Relaxed structures: Pd4Au

Films of Pd4Au with (001) faces were cut to different thicknesses. Each has the bulk's composition, and bare surfaces. Indices refer to the conventional cell of the ordered crystal (Immm). On the cubic axes of the simpler crystal in which Pd and Au aren't told apart, (001) is of the type {110}. The in-plane lattice was held at the bulk's, and all atoms relaxed.

The (001) surface of Pd4Au (Immm), 6.9 Å film, relaxed in r2SCAN:
5
Lattice="3.9268 0 0 0 2.802 0 0 0 18.5961" pbc="T T F"
Pd 1.963 1.401 6.569
Pd 0 0 7.783
Au 1.963 1.401 9.298
Pd 0 0 10.813
Pd 1.963 1.401 12.027

The (001) surface of Pd4Au (Immm), 6.9 Å film, relaxed in PBEsol:
5
Lattice="3.896 0 0 0 2.7771 0 0 0 18.5961" pbc="T T F"
Pd 1.948 1.389 6.592
Pd 0 0 7.805
Au 1.948 1.389 9.298
Pd 0 0 10.791
Pd 1.948 1.389 12.004

The (001) surface of Pd4Au (Immm), 13.9 Å film, relaxed in r2SCAN:
10
Lattice="3.9268 0 0 0 2.802 0 0 0 25.5418" pbc="T T F"
Pd 1.963 1.401 6.537
Pd 0 0 7.761
Au 1.963 1.401 9.276
Pd 0 0 10.705
Pd 1.963 1.401 12.093
Pd 0 0 13.449
Pd 1.963 1.401 14.837
Au 0 0 16.266
Pd 1.963 1.401 17.781
Pd 0 0 19.005

The (001) surface of Pd4Au (Immm), 13.9 Å film, relaxed in PBEsol:
10
Lattice="3.896 0 0 0 2.7771 0 0 0 25.5418" pbc="T T F"
Pd 1.948 1.389 6.594
Pd 0 0 7.813
Au 1.948 1.389 9.308
Pd 0 0 10.721
Pd 1.948 1.389 12.099
Pd 0 0 13.443
Pd 1.948 1.389 14.82
Au 0 0 16.233
Pd 1.948 1.389 17.729
Pd 0 0 18.947

The (001) surface of Pd4Au (Immm), 20.8 Å film, relaxed in r2SCAN:
15
Lattice="3.9268 0 0 0 2.802 0 0 0 32.4874" pbc="T T F"
Pd 1.963 1.401 6.509
Pd 0 0 7.73
Au 1.963 1.401 9.247
Pd 0 0 10.677
Pd 1.963 1.401 12.064
Pd 0 0 13.422
Pd 1.963 1.401 14.808
Au 0 0 16.244
Pd 1.963 1.401 17.68
Pd 0 0 19.066
Pd 1.963 1.401 20.423
Pd 0 0 21.81
Au 1.963 1.401 23.241
Pd 0 0 24.758
Pd 1.963 1.401 25.979

The (001) surface of Pd4Au (Immm), 20.8 Å film, relaxed in PBEsol:
15
Lattice="3.896 0 0 0 2.7771 0 0 0 32.4874" pbc="T T F"
Pd 1.948 1.389 6.596
Pd 0 0 7.814
Au 1.948 1.389 9.311
Pd 0 0 10.726
Pd 1.948 1.389 12.102
Pd 0 0 13.448
Pd 1.948 1.389 14.823
Au 0 0 16.244
Pd 1.948 1.389 17.665
Pd 0 0 19.039
Pd 1.948 1.389 20.385
Pd 0 0 21.762
Au 1.948 1.389 23.177
Pd 0 0 24.674
Pd 1.948 1.389 25.891
